Relaxed structures: Sr2H3NO6

In Sr2H3NO6, one Sr atom in 4 was replaced by K, Ca or Ba. All runs used one cell of 24 atoms, in which the atoms and the lattice relaxed.

Sr2H3NO6 (P-62m), relaxed in r2SCAN (our DFT code):
{"group": "P-62m", "cell": {"a": 6.597, "c": 3.555}, "sites": [["H", "3g", 0, 0.6917, 0.5], ["N", "1a", 0, 0, 0], ["O", "3f", 0, 0.1898, 0], ["O", "3g", 0, 0.5456, 0.5], ["Sr", "2c", "1/3", "2/3", 0]]}

Sr2H3NO6 (P-62m), relaxed in r2SCAN+D4 (our DFT code):
{"group": "P-62m", "cell": {"a": 6.577, "c": 3.543}, "sites": [["H", "3g", 0, 0.6925, 0.5], ["N", "1a", 0, 0, 0], ["O", "3f", 0, 0.1903, 0], ["O", "3g", 0, 0.546, 0.5], ["Sr", "2c", "1/3", "2/3", 0]]}

K substituting for Sr in Sr2H3NO6 (P-62m), 1 in 4, spin-polarized, relaxed in r2SCAN (our DFT code):
{"group": "P-6", "cell": {"a": 6.647, "c": 7.202}, "sites": [["H", "6l", 0.3101, 0.3053, 0.2481], ["K", "1e", "2/3", "1/3", 0], ["N", "1a", 0, 0, 0], ["N", "1b", 0, 0, 0.5], ["O", "3j", 0.0036, 0.1902, 0], ["O", "3k", 0.19, 0.0032, 0.5], ["O", "6l", 0.0125, 0.555, 0.2627], ["Sr", "1c", "1/3", "2/3", 0], ["Sr", "1d", "1/3", "2/3", 0.5], ["Sr", "1f", "2/3", "1/3", 0.5]]}

K substituting for Sr in Sr2H3NO6 (P-62m), 1 in 4, spin-polarized, relaxed in PBEsol (VASP):
{"group": "P-6", "cell": {"a": 6.628, "c": 7.144}, "sites": [["H", "6l", 0.3076, 0.3034, 0.2477], ["K", "1e", "2/3", "1/3", 0], ["N", "1a", 0, 0, 0], ["N", "1b", 0, 0, 0.5], ["O", "3j", 0.0038, 0.1924, 0], ["O", "3k", 0.1927, 0.0045, 0.5], ["O", "6l", 0.013, 0.5548, 0.2624], ["Sr", "1c", "1/3", "2/3", 0], ["Sr", "1d", "1/3", "2/3", 0.5], ["Sr", "1f", "2/3", "1/3", 0.5]]}

K substituting for Sr in Sr2H3NO6 (P-62m), 1 in 4, spin-polarized, relaxed in r2SCAN+D4 (our DFT code):
{"group": "P-6", "cell": {"a": 6.625, "c": 7.174}, "sites": [["H", "6l", 0.3098, 0.3039, 0.2475], ["K", "1e", "2/3", "1/3", 0], ["N", "1a", 0, 0, 0], ["N", "1b", 0, 0, 0.5], ["O", "3j", 0.0026, 0.1903, 0], ["O", "3k", 0.1906, 0.0033, 0.5], ["O", "6l", 0.0121, 0.5553, 0.2623], ["Sr", "1c", "1/3", "2/3", 0], ["Sr", "1d", "1/3", "2/3", 0.5], ["Sr", "1f", "2/3", "1/3", 0.5]]}

Ca substituting for Sr in Sr2H3NO6 (P-62m), 1 in 4, relaxed in r2SCAN (our DFT code):
{"group": "P-6", "cell": {"a": 6.536, "c": 6.999}, "sites": [["Ca", "1e", "2/3", "1/3", 0], ["H", "6l", 0.3146, 0.3018, 0.2403], ["N", "1a", 0, 0, 0], ["N", "1b", 0, 0, 0.5], ["O", "3j", 0.1936, 0.0039, 0], ["O", "3k", 0.0023, 0.1926, 0.5], ["O", "6l", 0.4599, 0.4513, 0.2428], ["Sr", "1c", "1/3", "2/3", 0], ["Sr", "1d", "1/3", "2/3", 0.5], ["Sr", "1f", "2/3", "1/3", 0.5]]}

Ca substituting for Sr in Sr2H3NO6 (P-62m), 1 in 4, relaxed in PBEsol (VASP):
{"group": "P-6", "cell": {"a": 6.513, "c": 6.95}, "sites": [["Ca", "1e", "2/3", "1/3", 0], ["H", "6l", 0.3128, 0.2987, 0.2394], ["N", "1a", 0, 0, 0], ["N", "1b", 0, 0, 0.5], ["O", "3j", 0.1961, 0.0047, 0], ["O", "3k", 0.0018, 0.1945, 0.5], ["O", "6l", 0.4601, 0.4517, 0.2428], ["Sr", "1c", "1/3", "2/3", 0], ["Sr", "1d", "1/3", "2/3", 0.5], ["Sr", "1f", "2/3", "1/3", 0.5]]}

Ca substituting for Sr in Sr2H3NO6 (P-62m), 1 in 4, relaxed in r2SCAN+D4 (our DFT code):
{"group": "P-6", "cell": {"a": 6.515, "c": 6.975}, "sites": [["Ca", "1e", "2/3", "1/3", 0], ["H", "6l", 0.3139, 0.301, 0.2403], ["N", "1a", 0, 0, 0], ["N", "1b", 0, 0, 0.5], ["O", "3j", 0.1942, 0.0041, 0], ["O", "3k", 0.0024, 0.1931, 0.5], ["O", "6l", 0.4595, 0.4509, 0.2428], ["Sr", "1c", "1/3", "2/3", 0], ["Sr", "1d", "1/3", "2/3", 0.5], ["Sr", "1f", "2/3", "1/3", 0.5]]}

Ba substituting for Sr in Sr2H3NO6 (P-62m), 1 in 4, relaxed in r2SCAN (our DFT code):
{"group": "P-6", "cell": {"a": 6.69, "c": 7.24}, "sites": [["Ba", "1e", "2/3", "1/3", 0], ["H", "6l", 0.0124, 0.6969, 0.2597], ["N", "1a", 0, 0, 0], ["N", "1b", 0, 0, 0.5], ["O", "3j", 0.0126, 0.1931, 0], ["O", "3k", 0.1885, 0.0023, 0.5], ["O", "6l", 0.0088, 0.551, 0.2578], ["Sr", "1c", "1/3", "2/3", 0], ["Sr", "1d", "1/3", "2/3", 0.5], ["Sr", "1f", "2/3", "1/3", 0.5]]}

Ba substituting for Sr in Sr2H3NO6 (P-62m), 1 in 4, relaxed in PBEsol (VASP):
{"group": "P-6", "cell": {"a": 6.661, "c": 7.172}, "sites": [["Ba", "1e", "2/3", "1/3", 0], ["H", "6l", 0.0128, 0.6996, 0.2596], ["N", "1a", 0, 0, 0], ["N", "1b", 0, 0, 0.5], ["O", "3j", 0.0122, 0.1952, 0], ["O", "3k", 0.1905, 0.0018, 0.5], ["O", "6l", 0.0083, 0.5505, 0.2573], ["Sr", "1c", "1/3", "2/3", 0], ["Sr", "1d", "1/3", "2/3", 0.5], ["Sr", "1f", "2/3", "1/3", 0.5]]}

Ba substituting for Sr in Sr2H3NO6 (P-62m), 1 in 4, relaxed in r2SCAN+D4 (our DFT code):
{"group": "P-6", "cell": {"a": 6.67, "c": 7.213}, "sites": [["Ba", "1e", "2/3", "1/3", 0], ["H", "6l", 0.0127, 0.6979, 0.2598], ["N", "1a", 0, 0, 0], ["N", "1b", 0, 0, 0.5], ["O", "3j", 0.0127, 0.1936, 0], ["O", "3k", 0.189, 0.0024, 0.5], ["O", "6l", 0.0089, 0.5515, 0.2578], ["Sr", "1c", "1/3", "2/3", 0], ["Sr", "1d", "1/3", "2/3", 0.5], ["Sr", "1f", "2/3", "1/3", 0.5]]}
